Relaxed structures: Tl2HgBr4

Films of Tl2HgBr4 were cut with (001), (100) or (110) faces. Each has the bulk's composition, and bare surfaces. Indices refer to the conventional cell of the ordered crystal (C2/m). The in-plane lattice was held at the bulk's, and all atoms relaxed.

Tl2HgBr4 (C2/m), relaxed in PBEsol (VASP):
{"group": "C2/m", "cell": {"a": 14.113, "b": 4.417, "c": 8.483, "beta": 119.39}, "sites": [["Br", "4i", 0.0366, 0, 0.3287], ["Br", "4i", 0.1635, 0.5, 0.0874], ["Hg", "2a", 0, 0, 0], ["Tl", "4i", 0.1507, 0.5, 0.7032]]}

Tl2HgBr4 (C2/m), relaxed in r2SCAN (VASP):
{"group": "C2/m", "cell": {"a": 14.353, "b": 4.562, "c": 8.535, "beta": 119.01}, "sites": [["Br", "4i", 0.0358, 0, 0.3228], ["Br", "4i", 0.166, 0.5, 0.0904], ["Hg", "2a", 0, 0, 0], ["Tl", "4i", 0.1546, 0.5, 0.7069]]}

Tl2HgBr4 (C2/m), relaxed in AM05 (SIESTA) (doubtful: it relaxed to a cell whose proportions differ from the given one's by over 8%):
{"group": "C2/m", "cell": {"a": 13.967, "b": 4.332, "c": 8.759, "beta": 117.38}, "sites": [["Br", "4i", 0.0367, 0, 0.3287], ["Br", "4i", 0.1554, 0.5, 0.0699], ["Hg", "2a", 0, 0, 0], ["Tl", "4i", 0.1504, 0.5, 0.6947]]}

The (001) surface of Tl2HgBr4 (C2/m), 7.7 Å film, relaxed in HSE06 (VASP):
7
Lattice="4.6432 0 0 -2.3216 7.5242 0 0 0 18.1434" pbc="T T F"
Br 0 3.646 6.747
Tl 2.322 1.089 7.05
Br 2.322 6.694 8.29
Hg 0 4.518 9.072
Br 2.322 2.342 9.853
Tl 0 0.422 11.093
Br 0 5.389 11.396

The (001) surface of Tl2HgBr4 (C2/m), 7.7 Å film, relaxed in PBEsol (VASP):
7
Lattice="4.4122 0 0 -2.2061 7.079 0 0 0 18.1434" pbc="T T F"
Br 0 3.42 6.674
Tl 2.206 1.033 6.958
Br 2.206 6.252 8.392
Hg 0 4.25 9.072
Br 2.206 2.249 9.752
Tl 0 0.389 11.185
Br 0 5.081 11.469

The (001) surface of Tl2HgBr4 (C2/m), 7.7 Å film, relaxed in r2SCAN (VASP):
7
Lattice="4.5603 0 0 -2.2801 7.1822 0 0 0 18.1434" pbc="T T F"
Br 0 3.498 6.684
Tl 2.28 1.022 6.948
Br 2.28 6.376 8.378
Hg 0 4.312 9.072
Br 2.28 2.248 9.766
Tl 0 0.421 11.195
Br 0 5.127 11.459

The (001) surface of Tl2HgBr4 (C2/m), 7.7 Å film, relaxed in AM05 (SIESTA):
7
Lattice="4.3341 0 0 -2.167 6.9962 0 0 0 18.1434" pbc="T T F"
Br 0 3.415 6.554
Tl 2.167 1.059 6.816
Br 2.167 6.125 8.477
Hg 0 4.201 9.072
Br 2.167 2.277 9.666
Tl 0 0.346 11.328
Br 0 4.986 11.589

The (100) surface of Tl2HgBr4 (C2/m), 11.8 Å film, relaxed in HSE06 (VASP):
14
Lattice="8.4957 0 0 0 4.6432 0 0 0 22.795" pbc="T T F"
Br 2.603 0 5.87
Tl 7.967 0 6.482
Hg 3.04 2.322 7.525
Br 5.574 2.322 7.704
Br 0.594 2.322 8.395
Br 3.275 0 10.192
Tl 6.329 0 10.522
Tl 2.76 2.322 12.273
Br 5.815 2.322 12.603
Br -0.001 0 14.4
Br 3.515 0 15.091
Hg 6.049 0 15.27
Tl 1.123 2.322 16.313
Br 6.487 2.322 16.925

The (100) surface of Tl2HgBr4 (C2/m), 11.8 Å film, relaxed in PBEsol (VASP):
14
Lattice="8.4704 0 0 0 4.4122 0 0 0 22.795" pbc="T T F"
Br 2.62 0 6.316
Tl 7.976 0 6.943
Hg 3.069 2.206 8.012
Br 5.684 2.206 7.997
Br 0.558 2.206 8.936
Br 3.401 0 10.19
Tl 6.476 0 10.518
Tl 2.586 2.206 12.277
Br 5.662 2.206 12.605
Br 0.034 0 13.859
Br 3.379 0 14.798
Hg 5.993 0 14.783
Tl 1.086 2.206 15.852
Br 6.442 2.206 16.479

The (100) surface of Tl2HgBr4 (C2/m), 11.8 Å film, relaxed in r2SCAN (VASP):
14
Lattice="8.5291 0 0 0 4.5603 0 0 0 22.795" pbc="T T F"
Br 2.633 0 6.193
Tl 8.043 0 6.777
Hg 3.076 2.28 7.902
Br 5.665 2.28 7.901
Br 0.575 2.28 8.771
Br 3.381 0 10.204
Tl 6.474 0 10.499
Tl 2.651 2.28 12.296
Br 5.744 2.28 12.59
Br 0.022 0 14.024
Br 3.46 0 14.894
Hg 6.049 0 14.893
Tl 1.082 2.28 16.018
Br 6.492 2.28 16.602

The (100) surface of Tl2HgBr4 (C2/m), 11.8 Å film, relaxed in AM05 (SIESTA):
14
Lattice="8.7668 0 0 0 4.3341 0 0 0 22.795" pbc="T T F"
Br 2.866 0 6.361
Tl 8.432 0 6.884
Br 6.024 2.167 7.971
Hg 3.315 2.167 8.099
Br 0.68 2.167 8.957
Br 3.642 0 10.125
Tl 6.792 0 10.46
Tl 2.588 2.167 12.335
Br 5.737 2.167 12.67
Br 8.699 0 13.838
Hg 6.064 0 14.696
Br 3.355 0 14.824
Tl 0.947 2.167 15.911
Br 6.514 2.167 16.434

The (110) surface of Tl2HgBr4 (C2/m), 8.4 Å film, relaxed in HSE06 (VASP):
14
Lattice="7.8734 -0.2085 0 -3.8344 7.6915 0 0 0 20.0652" pbc="T T F"
Br -2.042 7.526 6.543
Tl 3.357 2.796 6.771
Br 1.695 5.701 7.18
Hg 7.218 -0.084 7.446
Br -1.282 2.65 7.393
Tl -0.844 6.694 9.431
Br 3.159 2.138 9.782
Br 3.957 7.282 10.283
Tl 0.087 2.935 10.634
Hg 3.732 1.813 12.619
Br 0.524 6.978 12.672
Br 5.421 3.719 12.885
Tl 3.758 6.624 13.294
Br 1.285 2.102 13.522

The (110) surface of Tl2HgBr4 (C2/m), 8.4 Å film, relaxed in PBEsol (VASP):
14
Lattice="7.4133 -0.0142 0 -3.4246 7.4928 0 0 0 20.0652" pbc="T T F"
Br -1.603 7.288 6.62
Tl 3.152 2.763 6.794
Br -1.092 2.707 7.345
Br 1.758 5.677 7.259
Hg 6.805 0.15 7.531
Tl -0.575 6.48 9.49
Br 3.117 2.067 9.745
Br 3.818 7.396 10.321
Tl 0.097 2.998 10.576
Hg 3.555 1.821 12.534
Br 0.614 6.771 12.72
Br 5.176 3.786 12.806
Tl 3.783 6.7 13.272
Br 1.125 2.189 13.445

The (110) surface of Tl2HgBr4 (C2/m), 8.4 Å film, relaxed in r2SCAN (VASP):
14
Lattice="7.5356 -0.0637 0 -3.5309 7.5992 0 0 0 20.0652" pbc="T T F"
Br -1.886 7.335 6.61
Tl 3.112 2.717 6.718
Br -1.118 2.777 7.276
Br 1.696 5.678 7.436
Hg 6.726 0.164 7.571
Tl -0.902 6.44 9.473
Br 3.262 1.908 9.661
Br 7.255 0.016 10.405
Tl 0.353 3.147 10.592
Hg 3.791 1.76 12.495
Br 5.29 3.845 12.629
Br 0.568 6.81 12.79
Tl 3.875 6.806 13.348
Br 1.337 2.252 13.455

The (110) surface of Tl2HgBr4 (C2/m), 8.4 Å film, relaxed in AM05 (SIESTA):
14
Lattice="7.3193 -0.0504 0 -3.405 7.885 0 0 0 20.0652" pbc="T T F"
Br 2.029 0.174 6.417
Br 1.864 6.252 6.759
Tl 3.107 3.185 6.914
Hg 6.921 0.248 7.399
Br -1.019 2.86 7.441
Tl -0.196 7.16 9.274
Br 2.946 2.394 9.952
Br 3.871 7.511 10.113
Tl -0.307 2.796 10.791
Br 0.516 7.096 12.625
Hg 3.301 1.772 12.666
Tl 3.71 6.72 13.151
Br 4.953 3.653 13.306
Br 0.873 1.897 13.648
